Tetragonal Rb3MgCo2F9 from first principles

The starting structure is that of K3MgCu2F9 (P4/mmm), with Cu replaced by Co, and K replaced by Rb.

Method
VASP relaxed the atoms and the lattice in PBE+U, with PBE PAW potentials (F, Mg, Co, Rb_sv), a 520 eV cutoff, Gaussian smearing of 0.05 eV, U = 3.32 eV on Co d and 6×6×2 k-points along the computed cell's own vectors. r2SCAN was run once at that geometry, with no U, from the same starting spins. The spins are collinear and spin–orbit coupling is left out, so no moment has an orbital part. An atom's moment is the part within a sphere round it, so the atoms' moments needn't add up to the cell's. In a test, such moments on V to Ni lay typically 0.2 to 0.4 μB from measured ordered moments. In a test, a search of spin orders like the one below ended with antiparallel spins for three in four known antiferromagnets, and with parallel ones for seven in eight ferromagnets.

Computing times, on virtual CPUs of a shared Intel Xeon server
Method | k-points | Work | Runs | Total CPU time
PBE+U (VASP) | 6×6×2 | 1 cell of 15 atoms, relaxed | 6 | 58 min
r2SCAN (VASP) | 6×6×2 | 1 cell of 15 atoms, fixed geometry | 1 | 42 min
A total includes any relaxation, mostly from another method's geometry, and further runs for band edges, spin states, other properties or references, whose cells and meshes can differ.

The PBE+U formation energy is against the pure elements, each relaxed by the same method but with no U on Co. It includes the fitted corrections of Wang et al. (2021) that the Materials Project uses: −0.462 eV for each F and −1.638 eV for each Co. In a test on known compounds, such values lay typically 0.05 eV per atom from measured enthalpies, and over 0.18 in one case of ten. It doesn't show whether the crystal is stable against other compounds.

Structure
The crystal is tetragonal (P4/mmm). Its 15-atom cell in fractional coordinates:
a, b, c = 4.123, 4.123, 12.71 Å; α, β, γ = 90°, 90°, 90°
F 0.5 0 0
F 0.5 0 0.3315
F 0.5 0 0.6685
F 0.5 0.5 0.8387
F 0.5 0.5 0.1613
F 0.5 0.5 0.5
F 0 0.5 0
F 0 0.5 0.3315
F 0 0.5 0.6685
Mg 0.5 0.5 0
Co 0.5 0.5 0.3311
Co 0.5 0.5 0.6689
Rb 0 0 0.8363
Rb 0 0 0.1637
Rb 0 0 0.5

Spin moments in μB, in the same order of atoms:
PBE+U: 0.00 0.06 −0.06 −0.02 0.02 0.00 0.00 0.06 −0.06 0.00 2.80 −2.80 0.00 0.00 0.00
r2SCAN: 0.00 0.07 −0.07 −0.02 0.02 0.00 0.00 0.07 −0.07 0.00 2.77 −2.77 0.00 0.00 0.00

Results
Property | Method and value
Net spin moment of the 15-atom cell | PBE+U gives 0.00 μB, r2SCAN gives 0.00 μB
Formation energy | PBE+U gives −2.919 eV/atom
Volume | PBE+U gives 14.40 Å³ per atom

In PBE+U the state given has antiparallel spins that cancel, and a gap at the computed k-points. Its spins started with sizes of 4 μB on Co. The crystal was first relaxed from a start with parallel spins, and one other pattern of signs was then tried at that geometry. That lay 7 meV per atom of Co below the first state, so it was relaxed in its turn and is the one given. The first had parallel spins, with a net moment of 6.00 μB for this cell. So small a difference leaves the true order open. The relaxation kept the symmetry of the atoms and their starting spins. Any distortions of under 0.02 Å were then averaged out.